Relaxed structures: CsLaCdN2

Films of CsLaCdN2 with (100) faces were cut to different thicknesses. Each has the bulk's composition, and bare surfaces. Indices refer to the conventional cell of the ordered crystal (Cmc21). The in-plane lattice was held at the bulk's, and all atoms relaxed.

The (100) surface of CsLaCdN2 (Cmc21), 3.7 Å film, relaxed in PBEsol (GPAW):
20
Lattice="6.173 0 0 0 18.1965 0 0 0 14.8543" pbc="T T F"
La 1.273 1.365 5.217
La 4.36 16.831 5.217
N 3.194 0.482 5.964
N 0.107 17.715 5.964
Cs 5.156 5.498 6.189
Cs 2.07 12.699 6.189
Cd 4.753 1.62 6.629
N 0.229 2.825 6.556
N 3.315 15.372 6.556
Cd 1.667 16.577 6.629
Cd 1.667 7.479 8.226
Cd 4.753 10.718 8.226
N 3.315 6.274 8.299
N 0.229 11.923 8.299
Cs 2.07 3.6 8.665
Cs 5.156 14.596 8.665
N 0.107 8.616 8.89
N 3.194 9.58 8.89
La 4.36 7.733 9.637
La 1.273 10.464 9.637

The (100) surface of CsLaCdN2 (Cmc21), 5.6 Å film, relaxed in PBEsol (GPAW):
30
Lattice="6.173 0 0 0 18.1965 0 0 0 16.7086" pbc="T T F"
Cs 4.613 4.528 5.648
Cs 1.527 13.668 5.648
N 4.975 1.607 6.269
N 1.888 16.59 6.269
La 0.856 0.566 6.577
La 3.943 17.631 6.577
Cd 2.816 7.586 6.833
Cd 5.902 10.611 6.833
N 1.181 8.935 6.954
N 4.267 9.261 6.954
N 2.516 0.625 8.354
Cd 4.489 1.938 8.354
Cs 1.602 4.272 8.354
N 3.736 6.111 8.354
La 5.679 7.852 8.354
La 2.592 10.344 8.354
N 0.65 12.085 8.354
Cs 4.688 13.925 8.354
Cd 1.403 16.258 8.354
N 5.602 17.571 8.354
N 1.181 8.935 9.755
N 4.267 9.261 9.755
Cd 2.816 7.586 9.876
Cd 5.902 10.611 9.876
La 0.856 0.566 10.132
La 3.943 17.631 10.132
N 4.975 1.607 10.44
N 1.888 16.59 10.44
Cs 4.613 4.528 11.06
Cs 1.527 13.668 11.06

The (100) surface of CsLaCdN2 (Cmc21), 7.4 Å film, relaxed in PBEsol (GPAW):
40
Lattice="6.173 0 0 0 18.1965 0 0 0 18.5628" pbc="T T F"
Cs 4.001 3.787 5.888
Cs 0.914 14.409 5.888
Cd 2.328 7.541 6.373
Cd 5.415 10.656 6.373
N 0.748 8.929 6.51
N 3.835 9.267 6.51
N 5.812 1.741 6.983
N 2.725 16.456 6.983
La 1.517 0.45 7.209
La 4.604 17.747 7.209
La 5.243 7.804 7.655
La 2.156 10.393 7.655
N 3.266 6.143 7.771
N 0.179 12.054 7.771
Cs 0.829 4.383 8.17
Cs 3.915 13.813 8.17
N 3.264 0.81 8.766
N 0.177 17.387 8.766
Cd 5.29 1.744 9.194
Cd 2.203 16.452 9.194
Cd 2.203 7.354 9.369
Cd 5.29 10.843 9.369
N 0.177 8.288 9.797
N 3.264 9.908 9.797
Cs 3.915 4.715 10.393
Cs 0.829 13.482 10.393
N 0.179 2.956 10.792
N 3.266 15.241 10.792
La 2.156 1.295 10.908
La 5.243 16.902 10.908
La 4.604 8.649 11.354
La 1.517 9.548 11.354
N 2.725 7.358 11.58
N 5.812 10.839 11.58
N 3.835 0.169 12.053
N 0.748 18.028 12.053
Cd 5.415 1.557 12.19
Cd 2.328 16.639 12.19
Cs 0.914 5.311 12.675
Cs 4.001 12.885 12.675
